Relaxed structures: AlP

In AlP, a fraction x of the P atoms was replaced by Sb. Every composition used one cell of 8 atoms with 4 of these sites, and the atoms and the lattice relaxed.

Al4SbP3 (P-43m), relaxed in PBEsol (VASP):
{"group": "P-43m", "cell": {"a": 5.642}, "sites": [["Al", "4e", 0.2635, 0.2635, 0.2635], ["P", "3c", 0, 0.5, 0.5], ["Sb", "1a", 0, 0, 0]]}

Al4SbP3 (P-43m), relaxed in PBE (Quantum ESPRESSO):
{"group": "P-43m", "cell": {"a": 5.682}, "sites": [["Al", "4e", 0.2632, 0.2632, 0.2632], ["P", "3c", 0, 0.5, 0.5], ["Sb", "1a", 0, 0, 0]]}

Al4SbP3 (P-43m), relaxed in PBE+D3(BJ) (CP2K):
{"group": "P-43m", "cell": {"a": 5.626}, "sites": [["Al", "4e", 0.2634, 0.2634, 0.2634], ["P", "3c", 0, 0.5, 0.5], ["Sb", "1a", 0, 0, 0]]}

Al4Sb3P (P-43m), relaxed in PBEsol (VASP):
{"group": "P-43m", "cell": {"a": 5.989}, "sites": [["Al", "4e", 0.2649, 0.2649, 0.7351], ["P", "1b", 0.5, 0.5, 0.5], ["Sb", "3d", 0, 0, 0.5]]}

Al4Sb3P (P-43m), relaxed in PBE+D3(BJ) (CP2K):
{"group": "P-43m", "cell": {"a": 5.98}, "sites": [["Al", "4e", 0.2649, 0.2649, 0.7351], ["P", "1b", 0.5, 0.5, 0.5], ["Sb", "3d", 0, 0, 0.5]]}
